Relaxed structures: Ga4Al3PAs6

In Ga4Al3PAs6, every P atom was replaced by N or Sb. Each began in the structure of Ga4Al3PAs6, and the atoms and the lattice relaxed within its symmetry.

Ga4Al3PAs6 (R3m), relaxed in HSE06 (VASP):
{"group": "R3m", "cell": {"a": 3.993, "c": 68.454}, "sites": [["Al", "3a", 0, 0, 0.1067], ["Al", "3a", 0, 0, 0.2507], ["Al", "3a", 0, 0, 0.6774], ["As", "3a", 0, 0, 0.1426], ["As", "3a", 0, 0, 0.2866], ["As", "3a", 0, 0, 0.4281], ["As", "3a", 0, 0, 0.572], ["As", "3a", 0, 0, 0.7133], ["As", "3a", 0, 0, 0.8573], ["Ga", "3a", 0, 0, 0.3922], ["Ga", "3a", 0, 0, 0.5361], ["Ga", "3a", 0, 0, 0.8215], ["Ga", "3a", 0, 0, 0.9655], ["P", "3a", 0, 0, 0.0002]]}

Ga4Al3NAs6 (R3m), unstable to distortion according to a learned potential, relaxed in HSE06 (VASP):
{"group": "R3m", "cell": {"a": 3.899, "c": 66.983}, "sites": [["Al", "3a", 0, 0, 0.3269], ["Al", "3a", 0, 0, 0.7462], ["Al", "3a", 0, 0, 0.8949], ["As", "3a", 0, 0, 0.142], ["As", "3a", 0, 0, 0.2905], ["As", "3a", 0, 0, 0.4258], ["As", "3a", 0, 0, 0.5744], ["As", "3a", 0, 0, 0.7096], ["As", "3a", 0, 0, 0.8582], ["Ga", "3a", 0, 0, 0.0294], ["Ga", "3a", 0, 0, 0.1785], ["Ga", "3a", 0, 0, 0.4624], ["Ga", "3a", 0, 0, 0.611], ["N", "3a", 0, 0, 0.0002]]}

Ga4Al3NAs6 (R3m), unstable to distortion according to a learned potential, relaxed in PBEsol (VASP):
{"group": "R3m", "cell": {"a": 3.895, "c": 66.987}, "sites": [["Al", "3a", 0, 0, 0.3271], ["Al", "3a", 0, 0, 0.7461], ["Al", "3a", 0, 0, 0.8949], ["As", "3a", 0, 0, 0.142], ["As", "3a", 0, 0, 0.2906], ["As", "3a", 0, 0, 0.4259], ["As", "3a", 0, 0, 0.5746], ["As", "3a", 0, 0, 0.7095], ["As", "3a", 0, 0, 0.8582], ["Ga", "3a", 0, 0, 0.0292], ["Ga", "3a", 0, 0, 0.1784], ["Ga", "3a", 0, 0, 0.4624], ["Ga", "3a", 0, 0, 0.6111], ["N", "3a", 0, 0, 0.0001]]}

Ga4Al3NAs6 (R3m), unstable to distortion according to a learned potential, relaxed in r2SCAN (VASP):
{"group": "R3m", "cell": {"a": 3.897, "c": 66.956}, "sites": [["Al", "3a", 0, 0, 0.3269], ["Al", "3a", 0, 0, 0.7463], ["Al", "3a", 0, 0, 0.8948], ["As", "3a", 0, 0, 0.142], ["As", "3a", 0, 0, 0.2905], ["As", "3a", 0, 0, 0.4258], ["As", "3a", 0, 0, 0.5744], ["As", "3a", 0, 0, 0.7097], ["As", "3a", 0, 0, 0.8582], ["Ga", "3a", 0, 0, 0.0295], ["Ga", "3a", 0, 0, 0.1785], ["Ga", "3a", 0, 0, 0.4624], ["Ga", "3a", 0, 0, 0.6109], ["N", "3a", 0, 0, 0.0001]]}

Ga4Al3SbAs6 (R3m), relaxed in PBEsol (VASP):
{"group": "R3m", "cell": {"a": 4.06, "c": 69.685}, "sites": [["Al", "3a", 0, 0, 0.3186], ["Al", "3a", 0, 0, 0.7519], ["Al", "3a", 0, 0, 0.8919], ["As", "3a", 0, 0, 0.1433], ["As", "3a", 0, 0, 0.2834], ["As", "3a", 0, 0, 0.4299], ["As", "3a", 0, 0, 0.5699], ["As", "3a", 0, 0, 0.7165], ["As", "3a", 0, 0, 0.8566], ["Ga", "3a", 0, 0, 0.0384], ["Ga", "3a", 0, 0, 0.1785], ["Ga", "3a", 0, 0, 0.4652], ["Ga", "3a", 0, 0, 0.6052], ["Sb", "3a", 0, 0, 0.0006]]}

Ga4Al3SbAs6 (R3m), relaxed in r2SCAN (VASP):
{"group": "R3m", "cell": {"a": 4.063, "c": 69.712}, "sites": [["Al", "3a", 0, 0, 0.3187], ["Al", "3a", 0, 0, 0.7519], ["Al", "3a", 0, 0, 0.892], ["As", "3a", 0, 0, 0.1433], ["As", "3a", 0, 0, 0.2835], ["As", "3a", 0, 0, 0.4298], ["As", "3a", 0, 0, 0.5699], ["As", "3a", 0, 0, 0.7166], ["As", "3a", 0, 0, 0.8567], ["Ga", "3a", 0, 0, 0.0384], ["Ga", "3a", 0, 0, 0.1785], ["Ga", "3a", 0, 0, 0.4652], ["Ga", "3a", 0, 0, 0.6052], ["Sb", "3a", 0, 0, 0.0005]]}
